K2BaMo2O8 (R-3m)

The starting structure is a calculated one from the Materials Cloud three-dimensional crystals database, as copied in the data set Massive Atomic Diversity.

How was it computed?
Our DFT code relaxed the cell in r2SCAN, with our DFT code's soft PAW datasets, plane waves to 500 eV, Gaussian smearing of 0.02 eV. That geometry also served for the hybrid HSE06 (our DFT code). A copy was also relaxed with PBEsol (our DFT code) and the machine-learned potential MACE-MPA-0+D3(BJ).

Computing times, on virtual CPUs of a shared AMD EPYC server
Method | k-points | One run
r2SCAN (our DFT code) | 6×6×6 | 48 s on 1 CPU
PBEsol (our DFT code) | 6×6×6 | 34 s on 1 CPU
r2SCAN+D3(BJ)-ATM (our DFT code) | 6×6×6 | 48 s on 1 CPU
r2SCAN0 (our DFT code) | 3×3×3 | 46 s on 2 CPUs
HSE06 (our DFT code) | 3×3×3 | 60 s on 1 CPU
HSE06+BSE (VASP) | 4×4×4 | not given
MACE-MPA-0+D3(BJ) | n/a | under 1 s on 1 CPU
One run is the wall time to compute the 13-atom cell from scratch, at fixed geometry with those k-points, plus any analysis of its bands, orbitals and charges, which differs between methods. The time of a method with +BSE in its name includes its semilocal bands and screening, but not the run whose gap it borrows.

Where are the atoms?
data_K2BaMo2O8
_symmetry_space_group_name_H-M 'R-3m'
_symmetry_Int_Tables_number 166
_cell_length_a 6
_cell_length_b 6
_cell_length_c 21.411
_cell_angle_alpha 90
_cell_angle_beta 90
_cell_angle_gamma 120
loop_
_atom_site_label
_atom_site_fract_x
_atom_site_fract_y
_atom_site_fract_z
O1 0 0 0.3217
O2 0.172 0.344 0.0972
K1 0 0 0.1963
Mo1 0 0 0.4041
Ba1 0 0 0

Ba has 6 O at 2.74 Å; Mo has 4 O at 1.76 to 1.77 Å.

What is known of its stability?
At 0 K, r2SCAN finds it unstable, with imaginary vibration at the zone centre (down to 28i cm⁻¹).

What does the calculation predict?
Property | r2SCAN | HSE06 | PBEsol | MACE-MPA-0+D3(BJ)
Band gap (eV) | 4.89 | 5.98 | 4.44 | n/a
Formation energy (eV/atom) | −2.508 | n/a | −2.354 | n/a
Volume per atom (Å³) | 17.12 | n/a | 16.89 | 17.78
Bulk modulus (GPa) | n/a | n/a | 37 | 35
Harmonic-mean electron mass (m_e) | 2.603 | n/a | 2.397 | n/a
Mean electronic permittivity | 2.94 | n/a | 3.13 | n/a

In r2SCAN the gap is indirect; the valence edge is mainly O p; the conduction edge is mainly Mo d and O p. Excitons were added by the Bethe-Salpeter equation (HSE06+BSE, in VASP), on PBEsol bands moved rigidly to the gap of HSE06. In tests, such excitons' binding energies lay up to 35% above those of published calculations. The ions are held still. In a polar crystal their screening weakens the real binding, at times severalfold if it is well under 1 eV. The equation's k-mesh and limited bands can put its refractive index 5% off, or 10% near the absorption edge. HSE06's gap is often 1 to 3 eV too narrow in a wide-gap crystal, and about 1 eV in a thin film, which puts the excitons too low by as much, and an index up to 15% too high. In HSE06+BSE, the lowest direct exciton's binding energy is 2.61 eV, the lowest bright exciton's energy is 3.73 eV and the mean refractive index at 589 nm is 1.84. The binding energy counts from the smallest direct gap, and that exciton is dark or weak.